Relaxed structures: Ga3AlSb4

In Ga3AlSb4, one Al atom in 4 (site 1 of 2) was replaced by Mg, Sn or Pb. All runs used one cell of 32 atoms, in which the atoms and the lattice relaxed.

Ga3AlSb4 (Cm), relaxed in PBEsol:
{"group": "Cm", "cell": {"a": 14.213, "b": 8.642, "c": 10.304, "beta": 133.6}, "sites": [["Al", "2a", 0.0822, 0, 0.666], ["Al", "2a", 0.1671, 0, 0.3336], ["Ga", "2a", 0.0837, 0.5, 0.6668], ["Ga", "2a", 0.1656, 0.5, 0.3333], ["Ga", "4b", 0.3325, 0.2505, 0.1657], ["Ga", "4b", 0.4168, 0.2498, 0.8341], ["Sb", "2a", 0.395, 0.5, 0.667], ["Sb", "2a", 0.3976, 0, 0.6686], ["Sb", "2a", 0.4783, 0, 0.3323], ["Sb", "2a", 0.4784, 0.5, 0.3316], ["Sb", "4b", 0.1463, 0.2512, 0.1667], ["Sb", "4b", 0.2296, 0.2504, 0.8332]]}

Mg substituting for Al (site 1 of 2) in Ga3AlSb4 (Cm), 1 in 4, relaxed in PBEsol:
32
Lattice="0 -8.6462 -0.008 -7.1323 0.0069 -7.4693 7.1436 0.0069 -7.4859" pbc="T T T"
Ga -0.036 -6.473 -13.703
Ga -0.036 -2.148 -13.699
Sb 0.937 -4.312 -12.499
Sb 0.8 0.011 -12.458
Sb -2.63 -4.314 -9.99
Al 0.046 -4.314 -9.984
Sb 4.448 -4.314 -9.997
Ga -0.072 0.009 -9.979
Sb -2.723 0.009 -9.943
Sb 4.541 0.009 -9.875
Sb 0.925 -6.504 -8.748
Ga 3.582 -6.49 -8.73
Ga -3.558 -6.432 -8.718
Ga -3.558 -2.198 -8.714
Sb 0.925 -2.127 -8.743
Ga 3.582 -2.14 -8.726
Sb -2.618 -6.458 -6.272
Ga 0.009 -6.457 -6.265
Sb -2.618 -2.177 -6.268
Ga 0.009 -2.178 -6.261
Sb 4.446 -6.463 -6.236
Sb 4.446 -2.171 -6.232
Ga -3.53 -4.318 -5.052
Sb 0.887 -4.319 -4.97
Al 3.544 -4.319 -4.982
Sb 0.892 0.005 -5.004
Ga 3.558 0.005 -5.001
Mg -3.608 0.005 -4.934
Ga -0.035 -4.321 -2.477
Al 0.041 0.002 -2.457
Sb 0.915 -6.457 -1.229
Sb 0.915 -2.187 -1.225

Sn substituting for Al (site 1 of 2) in Ga3AlSb4 (Cm), 1 in 4, relaxed in PBEsol:
32
Lattice="0 -8.7622 -0.0081 -7.1237 0.0069 -7.4777 7.1227 0.0069 -7.4827" pbc="T T T"
Ga -0.015 -6.548 -13.736
Ga -0.015 -2.189 -13.732
Sb 0.854 -4.37 -12.479
Sb 0.764 0.011 -12.457
Sb -2.676 -4.372 -9.978
Al -0.009 -4.372 -9.955
Sb 4.454 -4.372 -9.94
Sb -2.698 0.009 -9.937
Ga -0.03 0.009 -9.919
Sb 4.491 0.009 -9.841
Ga -3.583 -6.543 -8.761
Ga -3.583 -2.204 -8.757
Sb 0.893 -6.566 -8.745
Ga 3.547 -6.547 -8.716
Sb 0.893 -2.18 -8.741
Ga 3.547 -2.2 -8.712
Sb -2.61 -6.375 -6.303
Sb -2.61 -2.376 -6.299
Sb 4.448 -6.583 -6.231
Ga 0.046 -6.537 -6.242
Ga 0.046 -2.213 -6.238
Sb 4.448 -2.167 -6.226
Sn -3.511 0.005 -5.052
Sb 0.912 -4.377 -4.995
Al 3.582 -4.377 -5.008
Sb 0.875 0.005 -5.027
Ga 3.55 0.005 -4.973
Ga -3.622 -4.377 -4.918
Ga 0.001 -4.379 -2.507
Al 0.041 0.002 -2.496
Sb 0.885 -6.555 -1.263
Sb 0.885 -2.205 -1.259

Pb substituting for Al (site 1 of 2) in Ga3AlSb4 (Cm), 1 in 4, relaxed in PBEsol:
32
Lattice="0 -8.7399 -0.008 -7.1313 0.0069 -7.5142 7.1411 0.0069 -7.5295" pbc="T T T"
Ga -0.023 -6.549 -13.803
Ga -0.023 -2.166 -13.799
Sb 0.837 -4.358 -12.548
Sb 0.768 0.012 -12.512
Sb -2.669 -4.361 -10.086
Al 0 -4.361 -10.013
Sb 4.468 -4.361 -9.964
Sb -2.715 0.009 -9.968
Ga -0.043 0.009 -9.986
Sb 4.514 0.009 -9.913
Sb 0.904 -6.557 -8.79
Ga 3.561 -6.555 -8.762
Ga -3.582 -6.493 -8.815
Ga -3.582 -2.231 -8.811
Sb 0.904 -2.167 -8.786
Ga 3.561 -2.169 -8.758
Sb -2.573 -6.215 -6.385
Sb -2.573 -2.513 -6.381
Sb 4.445 -6.574 -6.273
Ga 0.067 -6.502 -6.279
Ga 0.067 -2.226 -6.275
Sb 4.445 -2.154 -6.269
Pb -3.445 0.005 -5.19
Al 3.598 -4.365 -5.062
Sb 0.934 -4.365 -4.986
Sb 0.854 0.005 -5.035
Ga 3.541 0.005 -4.985
Ga -3.665 -4.365 -4.876
Ga 0 -4.368 -2.498
Al 0.039 0.002 -2.487
Sb 0.891 -6.536 -1.247
Sb 0.891 -2.202 -1.243
